Relaxed structures from a DFT study of Sn on Mg's site in MgO (Fm-3m)

They can include metastable forms and reference structures, such as a clean host or a free molecule. Learned potentials proposed many of the starting structures, and made any amorphous part.

A periodic cell (Mg38O39Sn), relaxed in HSE06:
78
Lattice="-6.306 4.204 6.306 -6.306 -6.306 4.204 6.306 4.204 6.306" pbc="T T T"
O -2.099 -2.099 2.092
Mg -2.136 -0.001 2.131
O 0 0 2.286
Mg -4.168 -4.174 4.197
O -4.19 -2.087 4.192
Mg -2.102 -2.093 4.196
Mg -4.202 0.001 4.21
O -2.114 0.006 4.217
O -4.205 2.106 4.204
Mg -2.096 2.102 4.207
O 0.001 2.118 4.215
Mg 2.097 2.102 4.205
Mg 0.002 0.009 4.258
Mg -6.306 -4.175 6.33
O -4.206 -4.212 6.296
O -6.305 -2.097 6.308
Mg -4.203 -2.106 6.291
O -2.115 -2.111 6.284
Mg -6.306 -0.059 6.313
O -4.189 -0.019 6.309
Mg -2.101 -0.013 6.305
O 0.001 0.003 6.295
O -6.305 1.913 6.306
Mg -4.168 2.068 6.304
O -2.082 2.082 6.306
Mg 0.002 2.097 6.301
O 2.085 2.082 6.306
Mg -2.038 4.202 6.302
O -8.388 -2.108 8.386
Mg -6.304 -2.104 8.4
O -4.221 -2.108 8.386
Mg -2.135 -2.106 8.371
Mg -8.402 -0.008 8.405
O -6.306 -0.018 8.422
Mg -4.209 -0.007 8.405
O -2.1 -0.006 8.409
Mg 0 0.027 8.374
Mg -6.304 2.071 8.434
O -4.204 2.106 8.398
Mg -2.096 2.106 8.402
O 0.001 2.116 8.384
Mg 2.098 2.106 8.403
Mg -4.168 4.204 8.435
O -2.082 4.207 8.421
Mg 0.001 4.202 8.407
O 2.085 4.206 8.42
O -10.317 -2.104 10.504
O -6.305 -2.104 10.506
Mg -4.266 -2.104 10.506
O -2.291 -2.106 10.502
O -8.388 0.016 10.501
Mg -6.304 0.001 10.506
O -4.22 0.015 10.501
Mg -2.134 0.032 10.503
O -0.002 0.187 10.502
O -6.305 2.094 10.513
Mg -4.203 2.111 10.503
O -2.116 2.119 10.498
Mg 0.001 2.158 10.493
O -4.189 4.21 10.523
Mg -2.101 4.206 10.516
O 0.002 4.196 10.499
O -2.099 6.31 10.509
Mg 0 6.274 10.476
Mg -6.304 2.088 12.55
Mg -8.402 -0.003 12.601
O -6.305 -0.021 12.591
Mg -4.208 -0.003 12.602
O -2.099 -0.009 12.603
O -4.189 2.092 12.591
Mg -2.102 2.097 12.597
Mg -4.203 4.191 12.611
O -2.115 4.185 12.615
Mg -2.135 6.272 12.609
Sn 0.001 8.406 12.608
O -6.306 2.098 14.523
Mg -4.168 2.098 14.679
O -4.206 4.198 14.715

A periodic cell (Mg38O39Sn, charge +2), relaxed in DD-RSH-CAM:
78
Lattice="-6.306 4.204 6.306 -6.306 -6.306 4.204 6.306 4.204 6.306" pbc="T T T"
O 0.001 -0.003 2.044
O -2.094 -2.095 2.09
Mg -2.157 -0.001 2.152
Mg -4.146 -4.151 4.199
O -4.209 -2.104 4.199
Mg -2.098 -2.099 4.202
Mg -4.206 -0.004 4.204
O -2.095 -0.001 4.199
Mg 0.001 0.002 4.245
O -4.211 2.108 4.209
Mg -2.098 2.101 4.203
O 0.001 2.091 4.199
Mg 2.1 2.101 4.203
O -4.21 -4.214 6.293
O -6.305 -2.116 6.293
Mg -4.205 -2.102 6.297
O -2.095 -2.105 6.302
Mg -6.305 -0.047 6.305
O -4.209 -0.002 6.302
Mg -2.099 -0.006 6.299
O 0.001 -0.01 6.314
Mg -4.147 2.045 6.303
O -2.101 2.106 6.304
Mg 0.001 2.107 6.297
O 2.103 2.106 6.304
O -6.305 2.155 6.3
Sn -6.305 4.201 6.308
Mg -6.305 -4.156 6.357
Mg -2.158 -2.105 8.348
O -8.407 -2.107 8.409
Mg -6.305 -2.099 8.41
O -4.203 -2.106 8.409
Mg -8.403 -0.005 8.404
O -6.305 -0.001 8.393
Mg -4.206 -0.005 8.404
O -2.093 -0.011 8.412
Mg 0.001 0.055 8.353
O -4.21 2.109 8.396
Mg -2.098 2.103 8.403
O 0.001 2.1 8.414
Mg 2.099 2.103 8.403
O -2.101 4.205 8.397
Mg 0.001 4.198 8.396
O 2.104 4.205 8.398
Mg -6.305 2.045 8.454
Mg -4.147 4.203 8.458
Mg 0.001 6.253 10.449
O -10.565 -2.104 10.505
Mg -8.362 -2.104 10.506
O -6.305 -2.104 10.506
Mg -4.249 -2.104 10.506
O -2.045 -2.104 10.504
O 0.001 -0.058 10.506
O -8.407 -0.008 10.503
Mg -6.305 -0.009 10.51
O -4.203 -0.008 10.503
Mg -2.157 0.053 10.505
O -6.305 2.109 10.494
Mg -4.205 2.105 10.508
O -2.095 2.1 10.505
Mg 0.001 2.145 10.502
O -4.209 4.203 10.505
Mg -2.098 4.2 10.509
O 0.001 4.213 10.514
O -2.093 6.313 10.515
Mg -8.404 -0.002 12.604
O -6.305 0.008 12.608
Mg -4.206 -0.002 12.604
O -2.094 -0.01 12.599
Mg -6.305 2.097 12.563
O -4.209 2.099 12.608
Mg -2.098 2.103 12.603
Mg -4.205 4.198 12.605
O -2.095 4.202 12.608
Mg -2.158 6.249 12.609
Mg -4.146 2.099 14.654
O -4.211 4.193 14.718
O -6.305 2.101 14.765

A periodic cell (Mg38O39Sn, charge +1, net moment 1 μB), relaxed in DD-RSH-CAM:
78
Lattice="-6.306 4.204 6.306 -6.306 -6.306 4.204 6.306 4.204 6.306" pbc="T T T"
O -2.097 -2.098 2.093
Mg -2.152 0 2.146
O 0.001 -0.002 2.17
Mg -4.152 -4.157 4.197
O -4.198 -2.097 4.196
Mg -2.099 -2.097 4.203
Mg -4.205 -0.005 4.206
O -2.107 0.001 4.207
Mg 0.001 0.005 4.237
O -4.207 2.105 4.206
Mg -2.096 2.101 4.205
O 0.001 2.107 4.206
Mg 2.098 2.101 4.205
Mg -6.305 -4.159 6.35
O -4.207 -4.21 6.295
O -6.305 -2.102 6.303
Mg -4.205 -2.1 6.295
O -2.107 -2.107 6.294
Mg -6.305 -0.04 6.308
O -4.197 -0.009 6.305
Mg -2.098 -0.008 6.298
O 0.001 -0.001 6.299
O -6.305 2.027 6.302
Mg -4.152 2.052 6.304
O -2.092 2.094 6.305
Mg 0.001 2.105 6.296
O 2.094 2.094 6.305
O -8.398 -2.107 8.397
Mg -6.305 -2.098 8.408
O -4.212 -2.107 8.397
Mg -2.152 -2.106 8.355
Mg -8.402 -0.007 8.404
O -6.305 -0.008 8.41
Mg -4.208 -0.007 8.404
O -2.097 -0.008 8.408
Mg 0.001 0.046 8.356
O -4.207 2.106 8.399
Mg -2.096 2.105 8.403
O 0.001 2.106 8.397
Mg 2.098 2.105 8.403
O -2.092 4.205 8.41
Mg 0.001 4.196 8.399
O 2.094 4.205 8.41
Mg -6.305 2.052 8.451
Mg -4.152 4.205 8.452
O -10.437 -2.104 10.505
Mg -8.368 -2.104 10.506
O -6.305 -2.104 10.506
Mg -4.242 -2.104 10.506
O -2.173 -2.104 10.506
O -8.398 0.004 10.502
Mg -6.305 -0.006 10.511
O -4.212 0.004 10.502
Mg -2.152 0.047 10.503
O 0.001 0.071 10.505
O -6.305 2.099 10.508
Mg -4.205 2.107 10.509
O -2.107 2.107 10.502
Mg 0.001 2.138 10.499
O -4.197 4.205 10.513
Mg -2.098 4.199 10.512
O 0.001 4.2 10.504
O -2.097 6.309 10.512
Mg 0.001 6.257 10.457
Mg -8.402 -0.002 12.602
O -6.305 -0.009 12.601
Mg -4.208 -0.003 12.602
O -2.097 -0.006 12.601
Mg -6.305 2.093 12.57
O -4.197 2.097 12.6
Mg -2.099 2.104 12.601
Mg -4.205 4.196 12.604
O -2.106 4.195 12.611
Mg -2.152 6.256 12.61
O -6.305 2.1 14.637
Mg -4.152 2.098 14.661
O -4.207 4.196 14.714
Sn -6.305 2.1 16.812

A periodic cell (Mg38O39Sn), relaxed in DD-RSH-CAM:
78
Lattice="-6.306 4.204 6.306 -6.306 -6.306 4.204 6.306 4.204 6.306" pbc="T T T"
O -2.1 -2.099 2.095
Mg -2.143 0.002 2.137
O 0 0 2.289
Mg -4.16 -4.167 4.195
O -4.186 -2.087 4.192
Mg -2.101 -2.093 4.201
Mg -4.204 -0.003 4.21
O -2.119 0.005 4.217
O -4.204 2.103 4.204
Mg -2.094 2.101 4.208
O 0.001 2.123 4.215
Mg 2.095 2.101 4.207
Mg 0.001 0.01 4.253
Mg -6.305 -4.167 6.337
O -4.204 -4.209 6.296
O -6.305 -2.092 6.312
Mg -4.204 -2.102 6.291
O -2.119 -2.111 6.285
Mg -6.305 -0.054 6.314
O -4.185 -0.018 6.309
Mg -2.1 -0.013 6.301
O 0.001 0.008 6.29
O -6.305 1.91 6.305
Mg -4.16 2.062 6.306
O -2.08 2.079 6.307
Mg 0.001 2.099 6.298
O 2.083 2.079 6.307
O -8.386 -2.109 8.383
Mg -6.304 -2.1 8.403
O -4.222 -2.109 8.383
Mg -2.144 -2.108 8.365
Mg -8.4 -0.009 8.405
O -6.306 -0.017 8.427
Mg -4.211 -0.009 8.404
O -2.101 -0.007 8.406
Mg 0 0.034 8.365
Mg -6.305 2.064 8.443
O -4.204 2.106 8.401
Mg -2.093 2.108 8.402
O 0.001 2.116 8.38
Mg 2.096 2.108 8.403
Mg -4.16 4.206 8.441
O -2.081 4.207 8.424
Mg 0.001 4.199 8.404
O 2.084 4.207 8.424
O -10.314 -2.104 10.505
Mg -8.35 -2.104 10.506
O -6.305 -2.104 10.506
Mg -4.26 -2.104 10.506
O -2.294 -2.105 10.505
O -8.386 0.019 10.501
Mg -6.304 -0.001 10.509
O -4.222 0.018 10.5
Mg -2.142 0.038 10.501
O 0 0.19 10.501
O -6.305 2.09 10.518
Mg -4.204 2.111 10.507
O -2.12 2.118 10.498
Mg 0.001 2.153 10.493
O -4.184 4.209 10.522
Mg -2.1 4.201 10.516
O 0.002 4.191 10.495
O -2.1 6.307 10.51
Mg 0.001 6.265 10.469
Mg -8.4 -0.003 12.6
O -6.305 -0.025 12.592
Mg -4.21 -0.003 12.6
O -2.1 -0.005 12.603
Mg -6.305 2.088 12.555
O -4.185 2.093 12.591
Mg -2.1 2.101 12.597
Mg -4.204 4.191 12.606
O -2.119 4.185 12.615
Mg -2.144 6.265 12.612
O -6.305 2.097 14.52
Mg -4.16 2.096 14.672
O -4.204 4.197 14.712
Sn -6.305 2.1 16.811
